Tetragonal In2MoO6 from first principles

This crystal was built from Lu2MoO6 (I-42m) by replacing Lu by In.

How was it computed?
Structure relaxed by HSE06 in the program VASP. Relaxed separately: r2SCAN (VASP) and the machine-learned potential PET-OMAD-S.

Computing times, on virtual CPUs of a shared Intel Xeon server
Method | k-points | One run
HSE06 (VASP) | 3×3×3 | 4.5 min on 12 CPUs
r2SCAN (VASP) | 6×6×6 | 3.5 min on 1 CPU
LAK (VASP) | 6×6×6 | 4.8 min on 1 CPU
mTASK (VASP) | 6×6×6 | 16 min on 1 CPU
HSE06+BSE (VASP) | 6×6×6 | 16 min on 16 CPUs
PET-OMAD-S | n/a | under 1 s on 1 CPU
One run is the wall time to compute the 9-atom cell from scratch, at fixed geometry with those k-points, plus any analysis of its bands, orbitals and charges, which differs between methods. Semilocal runs correct the energies, forces and stresses of HSE06 (VASP) for a coarse k-mesh, and a single run's time leaves them out. The time of a method with +BSE in its name includes its semilocal bands and screening, but not the run whose gap it borrows.

The HSE06 k-mesh is coarse, which can put its gap about 0.1 eV off.

Where are the atoms?
The crystal is tetragonal (I-42m). Its primitive cell in JSON:
{"lattice_angstrom": [[-3.9647, 0.0, 0.0], [0.0, 3.9647, 0.0], [1.9824, -1.9824, -7.3615]], "species": ["O", "O", "O", "O", "O", "O", "Mo", "In", "In"], "fractional": [[0.25, 0.75, 0.5], [0.75, 0.25, 0.5], [0.6798, 0.6798, 0.8542], [0.3202, 0.8255, 0.1458], [0.1745, 0.1745, 0.8542], [0.8255, 0.3202, 0.1458], [0.0, 0.0, 0.0], [0.6864, 0.6864, 0.3727], [0.3136, 0.3136, 0.6273]]}

What does the calculation predict?
Property | Method and value
Band gap (eV) | HSE06 gives 3.60, r2SCAN gives 2.61
Formation energy (eV/atom) | HSE06 gives −1.725, r2SCAN gives −1.923
Volume per atom (Å³) | HSE06 gives 12.86, r2SCAN gives 12.93, PET-OMAD-S gives 12.89
Bulk modulus (GPa) | HSE06 gives 152, r2SCAN gives 152, PET-OMAD-S gives 141

In HSE06 the gap is indirect. Excitons were added by the Bethe-Salpeter equation (HSE06+BSE, in VASP), on r2SCAN bands moved rigidly to the gap of HSE06. In tests, such excitons' binding energies lay 10 to 90% above those of published calculations. The ions are held still. In a polar crystal their screening weakens the real binding, at times severalfold if it is well under 1 eV. The equation's k-mesh and limited bands can put its refractive index 5% off, or 10% near the absorption edge. HSE06's gap is often 1 to 3 eV too narrow in a wide-gap crystal, and about 1 eV in a thin film, which puts the excitons too low by as much, and an index up to 15% too high. In HSE06+BSE, the lowest direct exciton's binding energy is 0.52 eV, the lowest bright exciton's energy is 3.44 eV and the mean refractive index at 589 nm is 2.16. The binding energy counts from the smallest direct gap, and that exciton is dark or weak.

What is known of its stability?
At 0 K, PBEsol in the program VASP finds no imaginary vibration at the zone centre, though PET-OMAD-S finds it unstable, with imaginary vibration in a supercell of 36 atoms (down to 38i cm⁻¹).